Relaxed structures: SiGe5N8

One point defect at a time was put into SiGe5N8: N vacancy (site 2 of 8); N vacancy (site 5 of 8); Ge vacancy (site 3 of 5). The perfect cell has 28 atoms. Its lattice was held, and the atoms relaxed.

A neutral N vacancy (site 2 of 8) in SiGe5N8 (Cc), 28-atom cell, spin-polarized, relaxed in PBEsol:
27
Lattice="0.0059 0.0102 5.8992 -8.1304 0 0 4.0332 -7.0595 0" pbc="T T T"
Ge -1.368 -1.201 0.046
Si -6.384 -0.6 0.038
N -8.048 -0.06 0.04
Ge -4.435 -5.334 0.123
N -2.888 -4.358 0.223
N -6.375 -2.351 0.171
N -2.945 -0.281 0.15
N -1.287 -2.295 1.518
N -5.626 -0.088 1.506
N 2.707 -4.848 1.655
Ge -2.676 -3.464 1.813
Ge -5.748 -2.987 1.794
Ge -3.807 -0.524 1.821
N -4.08 -2.356 2.159
N 3.909 -7.009 3.026
Ge -2.415 -6.505 3.006
Ge -0.391 -1.774 3.003
Si 2.72 -5.777 3.112
N -2.336 -4.675 3.145
N 1.207 -2.658 3.152
N -1.516 -7.019 4.541
N -5.334 -4.765 4.504
N -1.354 -2.273 4.476
Ge 0.35 -6.493 4.575
Ge 1.396 -3.553 4.749
Ge -1.679 -4.08 4.756
N 0.015 -4.717 5.076

A neutral N vacancy (site 5 of 8) in SiGe5N8 (Cc), 28-atom cell, spin-polarized, relaxed in PBEsol:
27
Lattice="0.0059 0.0102 5.8992 -8.1304 0 0 4.0332 -7.0595 0" pbc="T T T"
Ge -4.397 -5.33 0.056
Ge -1.316 -1.187 0.086
N -7.95 -0.067 0.117
N -2.888 -4.308 0.224
N -6.344 -2.395 0.191
N -2.897 -0.262 0.165
N -1.275 -2.284 1.544
N -5.33 -4.853 1.602
Ge -4.007 -0.473 1.664
Ge -2.703 -3.404 1.828
Ge -5.726 -3.057 1.814
N -4.115 -2.268 2.184
N 1.045 -6.664 3.027
Ge -2.383 -6.471 2.953
Si 2.616 -5.88 2.994
Ge -0.363 -1.756 3.022
N 3.93 -7.005 3.075
N -2.372 -4.61 3.169
N 1.22 -2.695 3.164
N 2.708 -4.916 4.468
N -1.292 -2.246 4.515
N -1.512 -7.01 4.564
Ge 0.263 -6.479 4.69
Ge -1.676 -4.028 4.77
Ge 1.4 -3.617 4.753
N -0.015 -4.71 5.154
Si -6.32 -0.665 5.888
